Relaxed structures: Sn2S3Se

In Sn2S3Se, every Sn atom was replaced by Ge or Hf. Each began in the structure of Sn2S3Se, and the atoms and the lattice relaxed within its symmetry.

Sn2S3Se (P3m1), relaxed in PBE+D3(BJ) (GPAW):
{"group": "P3m1", "cell": {"a": 3.706, "c": 11.681}, "sites": [["S", "1b", "1/3", "2/3", 0.6283], ["S", "1c", "2/3", "1/3", 0.3778], ["S", "1c", "2/3", "1/3", 0.8665], ["Se", "1b", "1/3", "2/3", 0.1315], ["Sn", "1a", 0, 0, 0.5034], ["Sn", "1a", 0, 0, 0.9925]]}

Ge2S3Se (P3m1), relaxed in PBE+D3(BJ) (GPAW) (doubtful):
{"group": "P3m1", "cell": {"a": 3.462, "c": 11.58}, "sites": [["Ge", "1a", 0, 0, 0.5035], ["Ge", "1a", 0, 0, 0.9924], ["S", "1b", "1/3", "2/3", 0.6227], ["S", "1c", "2/3", "1/3", 0.3838], ["S", "1c", "2/3", "1/3", 0.8725], ["Se", "1b", "1/3", "2/3", 0.1252]]}

Ge2S3Se (P3m1), held on the lattice of Sn2S3Se, relaxed in PBE+D3(BJ) (GPAW):
{"group": "P3m1", "cell": {"a": 3.706, "c": 11.681}, "sites": [["Ge", "1a", 0, 0, 0.5033], ["Ge", "1a", 0, 0, 0.9931], ["S", "1b", "1/3", "2/3", 0.6163], ["S", "1c", "2/3", "1/3", 0.3896], ["S", "1c", "2/3", "1/3", 0.8782], ["Se", "1b", "1/3", "2/3", 0.1194]]}
